Trigonal CaHgZnS3 from first principles

This crystal was built from MgHgZnS3 (P3m1; itself made from ZnS by substitution) by replacing Mg by Ca.

r2SCAN: meta-GGA DFT (VASP), gave the structure
HSE06: hybrid DFT (Quantum ESPRESSO), at the r2SCAN geometry
PBEsol: plane-wave DFT (VASP), relaxed for itself

Computing times, on virtual CPUs of a shared Intel Xeon server
Method | k-points | One run
r2SCAN (VASP) | 7×7×3 | not given
PBEsol (VASP) | 7×7×3 | not given
GLLB-SC (GPAW) | 7×7×3 | 68 s on 2 CPUs
HSE06 (Quantum ESPRESSO) | 4×4×2 | not given
One run is the wall time to compute the 6-atom cell from scratch, at fixed geometry with those k-points, plus any analysis of its bands, orbitals and charges, which differs between methods.

Spin-orbit coupling is left out of the properties listed below, though the crystal holds Hg. The formation energy's elemental references include the S8 molecule.

data_CaHgZnS3
_symmetry_space_group_name_H-M 'P3m1'
_symmetry_Int_Tables_number 156
_cell_length_a 4.13
_cell_length_b 4.13
_cell_length_c 10.292
_cell_angle_alpha 90
_cell_angle_beta 90
_cell_angle_gamma 120
loop_
_atom_site_label
_atom_site_fract_x
_atom_site_fract_y
_atom_site_fract_z
Ca1 0.3333 0.6667 0.3239
S1 0 0 0.7669
S2 0.6667 0.3333 0.4317
S3 0.3333 0.6667 0.056
Zn1 0 0 0.9921
Hg1 0.6667 0.3333 0.6795

Ca has 4 S at 2.63 to 2.76 Å; Zn has 4 S at 2.32 to 2.47 Å; Hg has 4 S at 2.55 Å.

Property | r2SCAN | HSE06 | PBEsol
Band gap (eV) | 1.16 | 1.63 | 0.74
Formation energy (eV/atom) | −1.020 | n/a | −0.880
Volume per atom (Å³) | 25.34 | n/a | 24.71
Harmonic-mean electron mass (m_e) | 0.160 | n/a | 0.123
Harmonic-mean hole mass (m_e) | 0.54 | n/a | 0.48
Highest TO phonon at Γ (cm⁻¹) | n/a | n/a | 335

In r2SCAN the gap is nearly direct; the valence edge is mainly S p and Hg d; the conduction edge is mainly S s, Hg s and Zn s. Hartree-Fock in the program VASP has no result, as it failed a test of convergence.

At 0 K, PBEsol finds it unstable against strain.